W2Hf2SeTe7 (P3m1)

This crystal was built from W2Mo2SeTe7 (P3m1; itself made from MoTe2 by substitution) by replacing Mo by Hf.

The geometry is from rev-vdW-DF2 (VASP, 500 eV cutoff) under symmetry constraints. Single-point runs followed with r2SCAN (VASP).

Computing times, on virtual CPUs of a shared server
Method | k-points | One run
rev-vdW-DF2 (VASP) | 10×10×1 | 12 min on 16 CPUs
r2SCAN (VASP) | 10×10×1 | 26 min on 2 CPUs
One run is the wall time to compute the 12-atom cell from scratch, at fixed geometry with those k-points, plus any analysis of its bands, orbitals and charges, which differs between methods.

The density of states is a broadened average over interpolated bands, and can be 20% or more from the value at the Fermi level itself.

data_W2Hf2SeTe7
_symmetry_space_group_name_H-M 'P3m1'
_symmetry_Int_Tables_number 156
_cell_length_a 3.641
_cell_length_b 3.641
_cell_length_c 28.036
_cell_angle_alpha 90
_cell_angle_beta 90
_cell_angle_gamma 120
loop_
_atom_site_label
_atom_site_fract_x
_atom_site_fract_y
_atom_site_fract_z
Se1 0.3333 0.6667 0.0663
Hf1 0 0 0.6231
Hf2 0.3333 0.6667 0.8817
Te1 0 0 0.307
Te2 0.3333 0.6667 0.1859
Te3 0 0 0.4341
Te4 0 0 0.8125
Te5 0.3333 0.6667 0.5539
Te6 0.3333 0.6667 0.6923
Te7 0 0 0.951
W1 0 0 0.1217
W2 0.3333 0.6667 0.3705

Formation energy (eV/atom): rev-vdW-DF2 gives −0.353
Volume per atom (Å³): rev-vdW-DF2 gives 26.83
Density of states within 0.4 eV of E_F (states/eV per atom): rev-vdW-DF2 gives 0.38, r2SCAN gives 0.28

It has no band gap in rev-vdW-DF2, and the states at the Fermi level are mainly Te p and Hf d.